Relaxed structures: Y2O3

Biaxial strain was applied to Y2O3 in the (110) plane. Positive strain is tensile. The atoms and the rest of the lattice relaxed, so that the only stress is the imposed one.

Y2O3 (P-421c), relaxed in r2SCAN (VASP):
{"group": "P-42_1c", "cell": {"a": 7.769, "c": 5.905}, "sites": [["O", "4d", 0, 0.5, 0.076], ["O", "8e", 0.1631, 0.1884, 0.1671], ["Y", "8e", 0.0596, 0.288, 0.8449]]}

Y2O3 (P-421c), +0.8% biaxial strain in the (110) plane, relaxed in r2SCAN (VASP):
{"group": "Ccc2", "cell": {"a": 10.925, "b": 11.074, "c": 5.952}, "sites": [["O", "4a", 0, 0, 0.0767], ["O", "4b", 0, 0.5, 0.4218], ["O", "8d", 0.0732, 0.2617, 0.836], ["O", "8d", 0.2385, 0.0722, 0.1654], ["Y", "8d", 0.0748, 0.3647, 0.1532], ["Y", "8d", 0.1359, 0.076, 0.8462]]}

Y2O3 (P-421c), +0.8% biaxial strain in the (110) plane, relaxed in PBEsol (VASP):
{"group": "Ccc2", "cell": {"a": 10.868, "b": 11.019, "c": 5.918}, "sites": [["O", "4a", 0, 0, 0.0779], ["O", "4b", 0, 0.5, 0.4206], ["O", "8d", 0.0722, 0.2616, 0.8367], ["O", "8d", 0.2386, 0.0711, 0.1647], ["Y", "8d", 0.0749, 0.3651, 0.1523], ["Y", "8d", 0.1355, 0.076, 0.8471]]}

Y2O3 (P-421c), +1.6% biaxial strain in the (110) plane, relaxed in r2SCAN (VASP):
{"group": "Ccc2", "cell": {"a": 10.86, "b": 11.162, "c": 6.0}, "sites": [["O", "4a", 0, 0, 0.0771], ["O", "4b", 0, 0.5, 0.4198], ["O", "8d", 0.0724, 0.2608, 0.8388], ["O", "8d", 0.2397, 0.0703, 0.1639], ["Y", "8d", 0.0734, 0.3651, 0.1514], ["Y", "8d", 0.1361, 0.0758, 0.8474]]}

Y2O3 (P-421c), +1.6% biaxial strain in the (110) plane, relaxed in PBEsol (VASP):
{"group": "Ccc2", "cell": {"a": 10.801, "b": 11.106, "c": 5.965}, "sites": [["O", "4a", 0, 0, 0.0784], ["O", "4b", 0, 0.5, 0.4187], ["O", "8d", 0.0715, 0.2608, 0.8394], ["O", "8d", 0.2397, 0.0692, 0.1632], ["Y", "8d", 0.0735, 0.3655, 0.1506], ["Y", "8d", 0.1357, 0.0759, 0.8482]]}

Y2O3 (P-421c), +2.4% biaxial strain in the (110) plane, relaxed in r2SCAN (VASP):
{"group": "Ccc2", "cell": {"a": 10.791, "b": 11.25, "c": 6.047}, "sites": [["O", "4a", 0, 0, 0.0774], ["O", "4b", 0, 0.5, 0.4179], ["O", "8d", 0.0718, 0.2601, 0.8415], ["O", "8d", 0.2408, 0.0686, 0.1625], ["Y", "8d", 0.072, 0.3655, 0.1498], ["Y", "8d", 0.1364, 0.0757, 0.8486]]}

Y2O3 (P-421c), +2.4% biaxial strain in the (110) plane, relaxed in PBEsol (VASP):
{"group": "Ccc2", "cell": {"a": 10.729, "b": 11.194, "c": 6.012}, "sites": [["O", "4a", 0, 0, 0.0786], ["O", "4b", 0, 0.5, 0.417], ["O", "8d", 0.0709, 0.2601, 0.842], ["O", "8d", 0.2408, 0.0676, 0.1619], ["Y", "8d", 0.072, 0.3658, 0.1489], ["Y", "8d", 0.1361, 0.0758, 0.8494]]}

Y2O3 (P-421c), +2.4% biaxial strain in the (110) plane, other dimensions held, relaxed in r2SCAN (VASP):
{"group": "Ccc2", "cell": {"a": 10.986, "b": 11.25, "c": 6.047}, "sites": [["O", "4a", 0, 0, 0.0785], ["O", "4b", 0, 0.5, 0.4189], ["O", "8d", 0.0689, 0.2595, 0.8433], ["O", "8d", 0.241, 0.0671, 0.1589], ["Y", "8d", 0.0735, 0.3664, 0.15], ["Y", "8d", 0.1346, 0.0755, 0.8491]]}

Y2O3 (P-421c), +2.4% biaxial strain in the (110) plane, other dimensions held, relaxed in PBEsol (VASP):
{"group": "Ccc2", "cell": {"a": 10.931, "b": 11.194, "c": 6.012}, "sites": [["O", "4a", 0, 0, 0.0799], ["O", "4b", 0, 0.5, 0.4177], ["O", "8d", 0.0675, 0.2595, 0.8443], ["O", "8d", 0.2411, 0.0657, 0.1578], ["Y", "8d", 0.0736, 0.3669, 0.1492], ["Y", "8d", 0.1341, 0.0756, 0.8499]]}
